Relaxed structures: CaGe2O5

In CaGe2O5, one Ge atom in 8 (6-fold site) was replaced by In or Sn. All runs used one cell of 32 atoms, in which the atoms and the lattice relaxed.

CaGe2O5 (Pbam), relaxed in r2SCAN+D3(BJ):
{"group": "Pbam", "cell": {"a": 7.277, "b": 8.277, "c": 5.708}, "sites": [["Ca", "4g", 0.1342, 0.3336, 0], ["Ge", "4e", 0, 0, 0.2465], ["Ge", "4h", 0.1084, 0.6461, 0.5], ["O", "4f", 0, 0.5, 0.2915], ["O", "4g", 0.1581, 0.0554, 0], ["O", "4h", 0.1564, 0.0721, 0.5], ["O", "8i", 0.1064, 0.7927, 0.2599]]}

In substituting for Ge (6-fold site) in CaGe2O5 (Pbam), 1 in 8, spin-polarized, relaxed in r2SCAN:
32
Lattice="0 0 5.8364 7.3877 -0.0291 0 -0.0328 8.3639 0" pbc="T T T"
O 4.833 3.734 0.02
O 2.522 4.601 0.02
In 0 0 1.43
O 6.496 1.909 1.503
Ge 3.677 4.167 1.461
O 0.859 6.426 1.503
O 2.948 2.427 1.55
O 4.407 5.908 1.55
O 3.694 -0.015 1.74
O -0.016 4.182 1.704
O 1.194 0.701 3
Ge 2.919 1.215 2.956
Ge 6.514 2.976 2.959
O 4.833 3.641 2.955
O 2.522 4.694 2.955
Ge 0.841 5.359 2.959
Ge 4.436 7.12 2.956
O 6.161 7.633 3
O 3.694 -0.015 4.135
O -0.016 4.182 4.129
Ge 0 0 4.349
O 6.551 1.716 4.273
O 2.976 2.432 4.344
O 4.379 5.903 4.344
O 0.804 6.619 4.273
Ge 3.677 4.167 4.425
O 1.224 0.481 5.643
O 6.131 7.854 5.643
Ca 4.669 1.383 5.821
Ca 1.024 2.787 5.816
Ca 6.331 5.548 5.816
Ca 2.686 6.951 5.821

In substituting for Ge (6-fold site) in CaGe2O5 (Pbam), 1 in 8, spin-polarized, relaxed in PBEsol:
32
Lattice="0 0 5.8381 7.3874 -0.024 0 -0.0269 8.3686 0" pbc="T T T"
O 4.846 3.737 0.023
O 2.514 4.608 0.023
In 0 0 1.429
O 6.48 1.897 1.486
O 2.944 2.425 1.536
Ge 3.68 4.172 1.463
O 4.417 5.919 1.536
O 0.881 6.447 1.486
O 3.694 -0.012 1.734
O -0.013 4.184 1.709
Ge 6.526 2.978 2.946
Ge 0.834 5.367 2.946
O 1.183 0.727 2.998
Ge 2.924 1.223 2.956
O 4.831 3.64 2.955
O 2.529 4.705 2.955
Ge 4.437 7.122 2.956
O 6.178 7.617 2.998
O 3.694 -0.012 4.146
O -0.013 4.184 4.145
Ge 0 0 4.349
O 6.538 1.721 4.281
O 0.822 6.624 4.281
O 2.973 2.431 4.362
Ge 3.68 4.172 4.429
O 4.388 5.914 4.362
O 1.231 0.491 5.644
O 6.129 7.853 5.644
Ca 4.671 1.39 5.826
Ca 1.017 2.793 5.827
Ca 6.343 5.552 5.827
Ca 2.689 6.955 5.826

In substituting for Ge (6-fold site) in CaGe2O5 (Pbam), 1 in 8, spin-polarized, relaxed in r2SCAN+D3(BJ):
32
Lattice="0 0 5.8239 7.3504 -0.0306 0 -0.0344 8.3409 0" pbc="T T T"
O 4.813 3.721 0.019
O 2.503 4.59 0.019
In 0 0 1.425
O 6.463 1.91 1.498
O 2.927 2.42 1.545
Ge 3.658 4.155 1.455
O 4.389 5.89 1.545
O 0.853 6.401 1.498
O 3.675 -0.015 1.735
O -0.017 4.17 1.692
Ge 2.903 1.212 2.949
O 4.806 3.629 2.948
O 2.51 4.681 2.948
Ge 4.413 7.098 2.949
O 1.183 0.703 2.995
Ge 6.479 2.963 2.957
Ge 0.837 5.347 2.957
O 6.133 7.607 2.995
O 3.675 -0.015 4.125
O -0.017 4.17 4.118
Ge 0 0 4.344
O 6.511 1.71 4.269
O 2.956 2.426 4.336
O 4.36 5.884 4.336
O 0.805 6.601 4.269
Ge 3.658 4.155 4.417
O 1.227 0.479 5.634
O 6.089 7.831 5.634
Ca 4.637 1.376 5.809
Ca 1.014 2.776 5.801
Ca 6.302 5.535 5.801
Ca 2.679 6.934 5.809

Sn substituting for Ge (6-fold site) in CaGe2O5 (Pbam), 1 in 8, relaxed in r2SCAN:
32
Lattice="0 0 5.8086 7.3543 -0.0027 0 -0.003 8.3565 0" pbc="T T T"
O 4.827 3.735 0.013
O 2.524 4.619 0.013
Sn 0 0 1.436
Ge 3.676 4.177 1.447
O 6.479 1.825 1.506
O 2.926 2.44 1.532
O 4.425 5.914 1.532
O 0.873 6.529 1.506
O 3.677 -0.001 1.719
O -0.002 4.178 1.728
Ge 2.917 1.232 2.928
Ge 6.529 2.986 2.913
O 4.825 3.623 2.925
O 2.526 4.731 2.925
Ge 0.823 5.368 2.913
Ge 4.434 7.122 2.928
O 1.188 0.677 2.964
O 6.163 7.676 2.964
O 3.677 -0.001 4.111
O -0.002 4.178 4.122
O 6.551 1.727 4.26
O 2.948 2.445 4.311
O 4.403 5.908 4.311
O 0.801 6.626 4.26
Ge 0 0 4.356
Ge 3.676 4.177 4.391
O 1.202 0.491 5.684
O 6.15 7.863 5.684
Ca 4.647 1.402 5.794
Ca 1.002 2.811 5.792
Ca 6.349 5.543 5.792
Ca 2.704 6.952 5.794

Sn substituting for Ge (6-fold site) in CaGe2O5 (Pbam), 1 in 8, relaxed in PBEsol:
32
Lattice="0 0 5.8174 7.3636 -0.002 0 -0.0022 8.3573 0" pbc="T T T"
O 4.844 3.733 0.012
O 2.518 4.623 0.012
Sn 0 0 1.436
Ge 3.681 4.178 1.446
O 6.48 1.829 1.493
O 2.924 2.436 1.519
O 4.437 5.919 1.519
O 0.881 6.527 1.493
O 3.682 -0.001 1.713
O -0.001 4.179 1.723
Ge 2.924 1.236 2.932
Ge 6.54 2.982 2.918
O 4.826 3.614 2.929
O 2.536 4.741 2.929
Ge 0.821 5.373 2.918
Ge 4.438 7.119 2.932
O 1.18 0.696 2.969
O 6.181 7.659 2.969
O 3.682 -0.001 4.125
O -0.001 4.179 4.137
O 6.549 1.73 4.282
O 2.947 2.441 4.333
O 4.415 5.914 4.333
O 0.812 6.625 4.282
Ge 0 0 4.366
Ge 3.681 4.178 4.4
O 1.214 0.495 5.694
O 6.147 7.86 5.694
Ca 4.654 1.404 5.803
Ca 1.006 2.81 5.801
Ca 6.356 5.546 5.801
Ca 2.708 6.952 5.803

Sn substituting for Ge (6-fold site) in CaGe2O5 (Pbam), 1 in 8, relaxed in r2SCAN+D3(BJ):
32
Lattice="0 0 5.7945 7.3145 -0.0029 0 -0.0033 8.3389 0" pbc="T T T"
O 4.807 3.725 0.013
O 2.505 4.611 0.013
Sn 0 0 1.43
Ge 3.656 4.168 1.442
O 6.438 1.82 1.5
O 2.904 2.435 1.526
O 4.407 5.901 1.526
O 0.873 6.515 1.5
O 3.657 -0.001 1.713
O -0.002 4.169 1.722
Ge 2.903 1.232 2.921
Ge 6.495 2.977 2.907
O 4.797 3.613 2.917
O 2.514 4.723 2.917
Ge 0.817 5.359 2.907
Ge 4.408 7.104 2.921
O 1.179 0.679 2.957
O 6.132 7.657 2.957
O 3.657 -0.001 4.102
O -0.002 4.169 4.114
Ge 0 0 4.346
O 6.509 1.723 4.253
O 2.926 2.441 4.303
O 4.385 5.895 4.303
O 0.802 6.613 4.253
Ge 3.656 4.168 4.381
O 1.202 0.492 5.669
O 6.109 7.844 5.669
Ca 4.614 1.398 5.781
Ca 0.989 2.804 5.779
Ca 6.322 5.532 5.779
Ca 2.697 6.938 5.781
